Relaxed structures: Ti2W2AlC3

The amount of Ta in Ti2W2AlC3 was varied, by putting it in place of one Ti atom (6-fold site) in cells of 64 and 16 atoms. In each cell the atoms and the lattice relaxed.

Ti2W2AlC3 (P63mc), relaxed in PBEsol (our DFT code):
{"group": "P6_3mc", "cell": {"a": 3.015, "c": 23.568}, "sites": [["Al", "2b", "1/3", "2/3", 0.2505], ["C", "2a", 0, 0, 0], ["C", "2b", "1/3", "2/3", 0.6088], ["C", "2b", "1/3", "2/3", 0.8931], ["Ti", "2a", 0, 0, 0.1548], ["Ti", "2b", "1/3", "2/3", 0.4453], ["W", "2a", 0, 0, 0.3427], ["W", "2b", "1/3", "2/3", 0.0547]]}

Ti2W2AlC3 (P63mc), relaxed in optB86b-vdW (VASP):
{"group": "P6_3mc", "cell": {"a": 3.033, "c": 23.669}, "sites": [["Al", "2b", "1/3", "2/3", 0.2505], ["C", "2a", 0, 0, 0.4999], ["C", "2b", "1/3", "2/3", 0.6091], ["C", "2b", "1/3", "2/3", 0.893], ["Ti", "2a", 0, 0, 0.1553], ["Ti", "2b", "1/3", "2/3", 0.4452], ["W", "2a", 0, 0, 0.3421], ["W", "2b", "1/3", "2/3", 0.0548]]}

Ti2W2AlC3 (P63mc), relaxed in TPSS (VASP):
{"group": "P6_3mc", "cell": {"a": 3.03, "c": 23.69}, "sites": [["Al", "2b", "1/3", "2/3", 0.2506], ["C", "2a", 0, 0, 0.4999], ["C", "2b", "1/3", "2/3", 0.609], ["C", "2b", "1/3", "2/3", 0.8929], ["Ti", "2a", 0, 0, 0.1555], ["Ti", "2b", "1/3", "2/3", 0.4451], ["W", "2a", 0, 0, 0.3421], ["W", "2b", "1/3", "2/3", 0.0549]]}

Ti2W2AlC3 (P63mc), relaxed in HSE06 (our DFT code):
{"group": "P6_3mc", "cell": {"a": 3.016, "c": 23.608}, "sites": [["Al", "2b", "1/3", "2/3", 0.251], ["C", "2a", 0, 0, 0], ["C", "2b", "1/3", "2/3", 0.6088], ["C", "2b", "1/3", "2/3", 0.8934], ["Ti", "2a", 0, 0, 0.1544], ["Ti", "2b", "1/3", "2/3", 0.4452], ["W", "2a", 0, 0, 0.3427], ["W", "2b", "1/3", "2/3", 0.0546]]}

Ta substituting for Ti (6-fold site) in Ti2W2AlC3 (P63mc), 6.25% Ta, relaxed in r2SCAN (our DFT code):
{"group": "P3m1", "cell": {"a": 6.077, "c": 23.671}, "sites": [["Al", "1a", 0, 0, 0.2508], ["Al", "1c", "2/3", "1/3", 0.7512], ["Al", "3d", 0.1664, 0.3328, 0.7513], ["Al", "3d", 0.5003, 0.0007, 0.2506], ["C", "1a", 0, 0, 0.6089], ["C", "1a", 0, 0, 0.8929], ["C", "1b", "1/3", "2/3", 0.0002], ["C", "1b", "1/3", "2/3", 0.5003], ["C", "1c", "2/3", "1/3", 0.1085], ["C", "1c", "2/3", "1/3", 0.3926], ["C", "3d", 0, 0.5, 0.8929], ["C", "3d", 0.0002, 0.5001, 0.6093], ["C", "3d", 0.1667, 0.3334, 0.1086], ["C", "3d", 0.1686, 0.3373, 0.392], ["C", "3d", 0.3333, 0.1667, 0.0002], ["C", "3d", 0.3354, 0.1677, 0.5005], ["Ta", "1a", 0, 0, 0.4447], ["Ti", "1b", "1/3", "2/3", 0.1548], ["Ti", "1b", "1/3", "2/3", 0.6554], ["Ti", "1c", "2/3", "1/3", 0.9453], ["Ti", "3d", 0, 0.5, 0.4448], ["Ti", "3d", 0.1667, 0.3334, 0.9452], ["Ti", "3d", 0.3333, 0.1667, 0.6551], ["Ti", "3d", 0.3333, 0.1667, 0.1547], ["W", "1a", 0, 0, 0.0546], ["W", "1b", "1/3", "2/3", 0.3426], ["W", "1b", "1/3", "2/3", 0.8425], ["W", "1c", "2/3", "1/3", 0.5547], ["W", "3d", 0.0003, 0.5002, 0.0546], ["W", "3d", 0.1681, 0.3362, 0.5554], ["W", "3d", 0.3333, 0.1666, 0.8426], ["W", "3d", 0.3345, 0.1673, 0.3422]]}

Ta substituting for Ti (6-fold site) in Ti2W2AlC3 (P63mc), 6.25% Ta, relaxed in PBEsol (our DFT code):
{"group": "P3m1", "cell": {"a": 6.047, "c": 23.544}, "sites": [["Al", "1a", 0, 0, 0.2504], ["Al", "1c", "2/3", "1/3", 0.7509], ["Al", "3d", 0.1665, 0.333, 0.751], ["Al", "3d", 0.5004, 0.0008, 0.2502], ["C", "1a", 0, 0, 0.609], ["C", "1a", 0, 0, 0.8931], ["C", "1b", "1/3", "2/3", 0.5002], ["C", "1b", "1/3", "2/3", 0], ["C", "1c", "2/3", "1/3", 0.1085], ["C", "1c", "2/3", "1/3", 0.3928], ["C", "3d", 0, 0.5, 0.8931], ["C", "3d", 0.0002, 0.5001, 0.6094], ["C", "3d", 0.1667, 0.3334, 0.1086], ["C", "3d", 0.1688, 0.3377, 0.392], ["C", "3d", 0.3333, 0.1667, 0], ["C", "3d", 0.336, 0.168, 0.5005], ["Ta", "1a", 0, 0, 0.4449], ["Ti", "1b", "1/3", "2/3", 0.1547], ["Ti", "1b", "1/3", "2/3", 0.6553], ["Ti", "1c", "2/3", "1/3", 0.9453], ["Ti", "3d", 0.0001, 0.5, 0.4448], ["Ti", "3d", 0.1667, 0.3333, 0.9453], ["Ti", "3d", 0.3333, 0.1666, 0.6551], ["Ti", "3d", 0.3333, 0.1667, 0.1546], ["W", "1a", 0, 0, 0.0546], ["W", "1b", "1/3", "2/3", 0.3426], ["W", "1b", "1/3", "2/3", 0.8428], ["W", "1c", "2/3", "1/3", 0.555], ["W", "3d", 0.0002, 0.5001, 0.0546], ["W", "3d", 0.1678, 0.3355, 0.5555], ["W", "3d", 0.3333, 0.1666, 0.8429], ["W", "3d", 0.3346, 0.1673, 0.3424]]}

Ta substituting for Ti (6-fold site) in Ti2W2AlC3 (P63mc), 25% Ta, relaxed in r2SCAN (our DFT code):
16
Lattice="3.0618 0 0 -1.5309 2.6516 0 0 0 23.6226" pbc="T T T"
C 0 0 0.006
W 0 1.768 1.286
C 1.531 0.884 2.556
Ti 0 0 3.642
Al 0 1.768 5.903
W 0 0 8.089
C 1.531 0.884 9.202
Ta 0 1.768 10.479
C 0 0 11.836
W 1.531 0.884 13.159
C 0 1.768 14.414
Ti 0 0 15.491
Al 1.531 0.884 17.765
W 0 0 19.913
C 0 1.768 21.095
Ti 1.531 0.884 22.334

Ta substituting for Ti (6-fold site) in Ti2W2AlC3 (P63mc), 25% Ta, relaxed in PBEsol (our DFT code):
16
Lattice="3.0472 0 0 -1.5236 2.639 0 0 0 23.5035" pbc="T T T"
C 0 0 0
W 0 1.759 1.277
C 1.524 0.88 2.54
Ti 0 0 3.618
Al 0 1.759 5.859
W 0 0 8.047
C 1.524 0.88 9.154
Ta 0 1.759 10.432
C 0 0 11.784
W 1.524 0.88 13.097
C 0 1.759 14.348
Ti 0 0 15.415
Al 1.524 0.88 17.669
W 0 0 19.821
C 0 1.759 20.994
Ti 1.524 0.88 22.221

Ta substituting for Ti (6-fold site) in Ti2W2AlC3 (P63mc), 25% Ta, relaxed in optB86b-vdW (VASP):
16
Lattice="3.0658 0 0 -1.5329 2.6551 0 0 0 23.5942" pbc="T T T"
W 0 1.77 1.284
C 1.533 0.885 2.558
Ti 0 0 3.642
Al 0 1.77 5.883
W 0 0 8.066
C 1.533 0.885 9.189
Ta 0 1.77 10.469
C 0 0 11.825
W 1.533 0.885 13.149
C 0 1.77 14.412
Ti 0 0 15.485
Al 1.533 0.885 17.737
W 0 0 19.885
C 0 1.77 21.071
Ti 1.533 0.885 22.304
C 0 0 23.592

Ta substituting for Ti (6-fold site) in Ti2W2AlC3 (P63mc), 25% Ta, relaxed in TPSS (VASP):
16
Lattice="3.0629 0 0 -1.5314 2.6525 0 0 0 23.619" pbc="T T T"
C 0 0 -0.002
W 0 1.768 1.287
C 1.531 0.884 2.559
Ti 0 0 3.652
Al 0 1.768 5.892
W 0 0 8.075
C 1.531 0.884 9.196
Ta 0 1.768 10.478
C 0 0 11.839
W 1.531 0.884 13.163
C 0 1.768 14.423
Ti 0 0 15.505
Al 1.531 0.884 17.756
W 0 0 19.903
C 0 1.768 21.091
Ti 1.531 0.884 22.325

Ta substituting for Ti (6-fold site) in Ti2W2AlC3 (P63mc), 25% Ta, relaxed in HSE06 (our DFT code):
16
Lattice="3.0479 0 0 -1.524 2.6396 0 0 0 23.5615" pbc="T T T"
C 0 0 -0.001
W 0 1.76 1.277
C 1.524 0.88 2.548
Ti 0 0 3.617
Al 0 1.76 5.884
W 0 0 8.067
C 1.524 0.88 9.182
Ta 0 1.76 10.463
C 0 0 11.806
W 1.524 0.88 13.129
C 0 1.76 14.385
Ti 0 0 15.44
Al 1.524 0.88 17.722
W 0 0 19.869
C 0 1.76 21.051
Ti 1.524 0.88 22.273
